Relaxed structures: Ba3NiTa2O9

In Ba3NiTa2O9, every Ni atom was replaced by Co or Zn. Each began in the structure of Ba3NiTa2O9, and the atoms and the lattice relaxed within its symmetry.

Ba3NiTa2O9 (P-3m1), spin-polarized, relaxed in r2SCAN (VASP):
{"group": "P-3m1", "cell": {"a": 5.761, "c": 7.088}, "sites": [["Ba", "1a", 0, 0, 0], ["Ba", "2d", "1/3", "2/3", 0.6609], ["Ni", "1b", 0, 0, 0.5], ["O", "3e", 0, 0.5, 0], ["O", "6i", 0.1709, 0.3419, 0.3256], ["Ta", "2d", "1/3", "2/3", 0.1769]]}

Ba3ZnTa2O9 (P-3m1), relaxed in r2SCAN (VASP):
{"group": "P-3m1", "cell": {"a": 5.79, "c": 7.123}, "sites": [["Ba", "1a", 0, 0, 0], ["Ba", "2d", "1/3", "2/3", 0.6611], ["O", "3e", 0, 0.5, 0], ["O", "6i", 0.1722, 0.3444, 0.3236], ["Ta", "2d", "1/3", "2/3", 0.1752], ["Zn", "1b", 0, 0, 0.5]]}

Ba3ZnTa2O9 (P-3m1), relaxed in PBEsol (VASP):
{"group": "P-3m1", "cell": {"a": 5.757, "c": 7.085}, "sites": [["Ba", "1a", 0, 0, 0], ["Ba", "2d", "1/3", "2/3", 0.6605], ["O", "3e", 0, 0.5, 0], ["O", "6i", 0.1715, 0.3429, 0.3241], ["Ta", "2d", "1/3", "2/3", 0.1749], ["Zn", "1b", 0, 0, 0.5]]}
